Relaxed structures: GeSi3O8

One point defect at a time was put into GeSi3O8: O vacancy (site 4 of 4); Ge vacancy. The perfect cell has 48 atoms. Its lattice was held, and the atoms relaxed.

A neutral O vacancy (site 4 of 4) in GeSi3O8 (P2/m), 48-atom cell, relaxed in PBE (Quantum ESPRESSO):
47
Lattice="-4.2946 5.4891 0.0108 -4.2946 -5.4891 0.0108 4.2729 0 8.6049" pbc="T T T"
Ge -6.459 1.372 0.039
O -5.563 -2.742 0.903
O -5.569 -0.007 0.917
O -1.268 -0.003 0.892
O -5.569 2.751 0.917
O -3.509 -4.117 1.428
O -3.502 -1.381 1.423
O -3.503 1.372 1.409
O -3.502 4.125 1.423
Si -4.314 -2.744 2.23
Si -4.288 -0.012 2.213
Si -0.02 -0.001 2.219
Si -4.288 2.756 2.213
O -0.85 -1.377 3.04
O -5.127 1.372 3.027
O -0.859 1.372 3.021
O -5.145 -1.368 3.051
O -2.999 -2.767 3.527
O -2.988 0 3.494
O 1.296 0.023 3.517
O -2.988 2.745 3.494
Si -2.087 -4.117 4.247
Si -2.173 -1.37 4.327
Si -2.167 1.372 4.31
Si -2.173 4.114 4.327
O -1.357 -2.762 5.14
O -1.336 0.014 5.116
O -1.336 2.731 5.116
O -5.651 0.018 5.15
O -3.469 -1.363 5.588
O 0.825 -1.382 5.577
O -3.477 1.372 5.597
Si -0.011 -2.736 6.41
Si -4.305 -0.008 6.421
Si -0.002 0.067 6.379
Si -0.002 2.678 6.379
O -0.8 -4.117 7.22
O -0.804 -1.351 7.195
O -0.804 4.096 7.195
O -0.847 1.372 7.256
O 1.235 -2.738 7.738
O -3.06 -0.006 7.748
O 1.269 0.01 7.711
O 1.269 2.734 7.711
Ge -2.147 -1.37 8.598
Ge 2.148 -1.375 8.587
Ge 2.134 1.372 8.609

A neutral Ge vacancy in GeSi3O8 (P2/m), 48-atom cell, spin-polarized, relaxed in PBE (Quantum ESPRESSO):
{"group": "C2/m", "cell": {"a": 8.589, "b": 10.978, "c": 9.607, "beta": 116.26}, "sites": [["Ge", "2a", 0, 0, 0], ["Ge", "4g", 0, 0.2645, 0], ["O", "4i", 0.0225, 0.5, 0.3548], ["O", "4i", 0.0309, 0, 0.3553], ["O", "4i", 0.2379, 0, 0.1654], ["O", "4i", 0.2478, 0.5, 0.167], ["O", "8j", 0.0237, 0.2482, 0.3539], ["O", "8j", 0.0496, 0.1271, 0.8974], ["O", "8j", 0.0528, 0.3758, 0.8887], ["O", "8j", 0.1998, 0.3739, 0.5948], ["O", "8j", 0.2025, 0.1244, 0.5957], ["O", "8j", 0.2383, 0.253, 0.1638], ["Si", "4f", 0.25, 0.25, 0.5], ["Si", "4i", 0.2472, 0.5, 0.499], ["Si", "8j", 0.1194, 0.1228, 0.7443], ["Si", "8j", 0.1204, 0.3743, 0.7447]]}
